Computed properties of Ca3ZrPd4 (P4/mmm)

The starting structure is a calculated one from the Alexandria database (agm005999491).

How was it computed?
The geometry is from r2SCAN (our DFT code, 500 eV cutoff) under symmetry constraints. Values from PBEsol (our DFT code) and the machine-learned potential MACE-MPA-0 follow a separate relaxation.

Computing times, on virtual CPUs of a shared AMD EPYC server
Method | k-points | One run
r2SCAN (our DFT code) | 11×11×3 | 47 s on 1 CPU
r2SCAN (VASP) | 11×11×3 | not given
PBEsol (our DFT code) | 11×11×3 | 36 s on 1 CPU
r2SCAN (our DFT code, second run) | 11×11×3 | 30 s on 1 CPU
HSE06 (our DFT code) | 10×10×3 | 59 s on 8 CPUs
HISS (our DFT code) | 10×10×3 | 59 s on 8 CPUs
MACE-MPA-0 | n/a | under 1 s on 1 CPU
One run is the wall time to compute the 8-atom cell from scratch, at fixed geometry with those k-points, plus any analysis of its bands, orbitals and charges, which differs between methods.

The density of states is a broadened average over interpolated bands, and can be 20% or more from the value at the Fermi level itself.

Where are the atoms?
data_Ca3ZrPd4
_symmetry_space_group_name_H-M 'P4/mmm'
_symmetry_Int_Tables_number 123
_cell_length_a 3.419
_cell_length_b 3.419
_cell_length_c 14.356
_cell_angle_alpha 90
_cell_angle_beta 90
_cell_angle_gamma 90
loop_
_atom_site_label
_atom_site_fract_x
_atom_site_fract_y
_atom_site_fract_z
Ca1 0 0 0
Ca2 0 0 0.2522
Zr1 0 0 0.5
Pd1 0.5 0.5 0.1264
Pd2 0.5 0.5 0.3992

What does the calculation predict?
Formation energy (eV/atom): r2SCAN gives −0.681, PBEsol gives −0.641, MACE-MPA-0 gives −0.677
Volume per atom (Å³): r2SCAN gives 20.97, PBEsol gives 20.39, MACE-MPA-0 gives 21.38
Bulk modulus (GPa): PBEsol gives 74, MACE-MPA-0 gives 63
Density of states at E_F (states/eV per atom): r2SCAN gives 0.43, PBEsol gives 0.44
Highest phonon at Γ (cm⁻¹): PBEsol gives 218, MACE-MPA-0 gives 193

It has no band gap in r2SCAN. It has none in HSE06 or HISS either.

What is known of its stability?
At 0 K, PBEsol finds no imaginary vibration at the zone centre.